Relaxed structures: Mo3Ru5

Biaxial strain was applied to Mo3Ru5 in the (001) plane. Positive strain is tensile. Indices refer to the conventional cell of the ordered crystal (Pmm2). On the hexagonal axes of the simpler crystal in which Mo and Ru aren't told apart, (001) is of the type {10-10}. The atoms and the rest of the lattice relaxed, so that the only stress is the imposed one.

Mo3Ru5 (Pmm2), relaxed in PBE (VASP):
{"group": "Pmm2", "cell": {"a": 2.774, "b": 8.791, "c": 4.763}, "sites": [["Mo", "1c", 0.5, 0, 0.8209], ["Mo", "2h", 0.5, 0.2538, 0.1706], ["Ru", "1a", 0, 0, 0.3197], ["Ru", "1b", 0, 0.5, 0.334], ["Ru", "1d", 0.5, 0.5, 0.8324], ["Ru", "2g", 0, 0.2526, 0.6759]]}

Mo3Ru5 (Pmm2), -3% biaxial strain in the (001) plane, relaxed in r2SCAN (VASP):
{"group": "Pmm2", "cell": {"a": 2.682, "b": 8.492, "c": 4.87}, "sites": [["Mo", "1c", 0.5, 0, 0.83], ["Mo", "2h", 0.5, 0.2532, 0.1638], ["Ru", "1a", 0, 0, 0.3276], ["Ru", "1b", 0, 0.5, 0.3397], ["Ru", "1d", 0.5, 0.5, 0.8349], ["Ru", "2g", 0, 0.2523, 0.6701]]}

Mo3Ru5 (Pmm2), -3% biaxial strain in the (001) plane, relaxed in PBE (VASP):
{"group": "Pmm2", "cell": {"a": 2.691, "b": 8.528, "c": 4.893}, "sites": [["Mo", "1c", 0.5, 0, 0.8302], ["Mo", "2h", 0.5, 0.2531, 0.1637], ["Ru", "1a", 0, 0, 0.3283], ["Ru", "1b", 0, 0.5, 0.3395], ["Ru", "1d", 0.5, 0.5, 0.8351], ["Ru", "2g", 0, 0.2522, 0.6697]]}

Mo3Ru5 (Pmm2), -1.5% biaxial strain in the (001) plane, relaxed in r2SCAN (VASP):
{"group": "Pmm2", "cell": {"a": 2.724, "b": 8.623, "c": 4.799}, "sites": [["Mo", "1c", 0.5, 0, 0.8247], ["Mo", "2h", 0.5, 0.2535, 0.1676], ["Ru", "1a", 0, 0, 0.323], ["Ru", "1b", 0, 0.5, 0.3365], ["Ru", "1d", 0.5, 0.5, 0.8334], ["Ru", "2g", 0, 0.2525, 0.6736]]}

Mo3Ru5 (Pmm2), -1.5% biaxial strain in the (001) plane, relaxed in PBE (VASP):
{"group": "Pmm2", "cell": {"a": 2.732, "b": 8.659, "c": 4.824}, "sites": [["Mo", "1c", 0.5, 0, 0.8259], ["Mo", "2h", 0.5, 0.2533, 0.1671], ["Ru", "1a", 0, 0, 0.3244], ["Ru", "1b", 0, 0.5, 0.3362], ["Ru", "1d", 0.5, 0.5, 0.8335], ["Ru", "2g", 0, 0.2524, 0.6729]]}

Mo3Ru5 (Pmm2), +1.5% biaxial strain in the (001) plane, relaxed in r2SCAN (VASP):
{"group": "Pmm2", "cell": {"a": 2.807, "b": 8.885, "c": 4.675}, "sites": [["Mo", "1c", 0.5, 0, 0.8118], ["Mo", "2h", 0.5, 0.2549, 0.1753], ["Ru", "1a", 0, 0, 0.313], ["Ru", "1b", 0, 0.5, 0.3329], ["Ru", "1d", 0.5, 0.5, 0.8321], ["Ru", "2g", 0, 0.2532, 0.6798]]}

Mo3Ru5 (Pmm2), +1.5% biaxial strain in the (001) plane, relaxed in PBE (VASP):
{"group": "Pmm2", "cell": {"a": 2.816, "b": 8.923, "c": 4.705}, "sites": [["Mo", "1c", 0.5, 0, 0.8155], ["Mo", "2h", 0.5, 0.2545, 0.1738], ["Ru", "1a", 0, 0, 0.3154], ["Ru", "1b", 0, 0.5, 0.3325], ["Ru", "1d", 0.5, 0.5, 0.8318], ["Ru", "2g", 0, 0.253, 0.6786]]}

Mo3Ru5 (Pmm2), +3% biaxial strain in the (001) plane, relaxed in r2SCAN (VASP):
{"group": "Pmm2", "cell": {"a": 2.848, "b": 9.017, "c": 4.621}, "sites": [["Mo", "1c", 0.5, 0, 0.8066], ["Mo", "2h", 0.5, 0.2563, 0.1779], ["Ru", "1a", 0, 0, 0.3099], ["Ru", "1b", 0, 0.5, 0.3325], ["Ru", "1d", 0.5, 0.5, 0.8314], ["Ru", "2g", 0, 0.2535, 0.6819]]}

Mo3Ru5 (Pmm2), +3% biaxial strain in the (001) plane, relaxed in PBE (VASP):
{"group": "Pmm2", "cell": {"a": 2.857, "b": 9.055, "c": 4.652}, "sites": [["Mo", "1c", 0.5, 0, 0.811], ["Mo", "2h", 0.5, 0.2553, 0.1762], ["Ru", "1a", 0, 0, 0.3128], ["Ru", "1b", 0, 0.5, 0.3313], ["Ru", "1d", 0.5, 0.5, 0.831], ["Ru", "2g", 0, 0.2535, 0.6807]]}

Mo3Ru5 (Pmm2), +3% biaxial strain in the (001) plane, other dimensions held, relaxed in r2SCAN (VASP):
{"group": "Pmm2", "cell": {"a": 2.848, "b": 9.017, "c": 4.734}, "sites": [["Mo", "1c", 0.5, 0, 0.8098], ["Mo", "2h", 0.5, 0.256, 0.1753], ["Ru", "1a", 0, 0, 0.3113], ["Ru", "1b", 0, 0.5, 0.3337], ["Ru", "1d", 0.5, 0.5, 0.8326], ["Ru", "2g", 0, 0.253, 0.681]]}

Mo3Ru5 (Pmm2), +3% biaxial strain in the (001) plane, other dimensions held, relaxed in PBE (VASP):
{"group": "Pmm2", "cell": {"a": 2.857, "b": 9.055, "c": 4.763}, "sites": [["Mo", "1c", 0.5, 0, 0.8144], ["Mo", "2h", 0.5, 0.2552, 0.1736], ["Ru", "1a", 0, 0, 0.3141], ["Ru", "1b", 0, 0.5, 0.3328], ["Ru", "1d", 0.5, 0.5, 0.8323], ["Ru", "2g", 0, 0.2529, 0.6796]]}
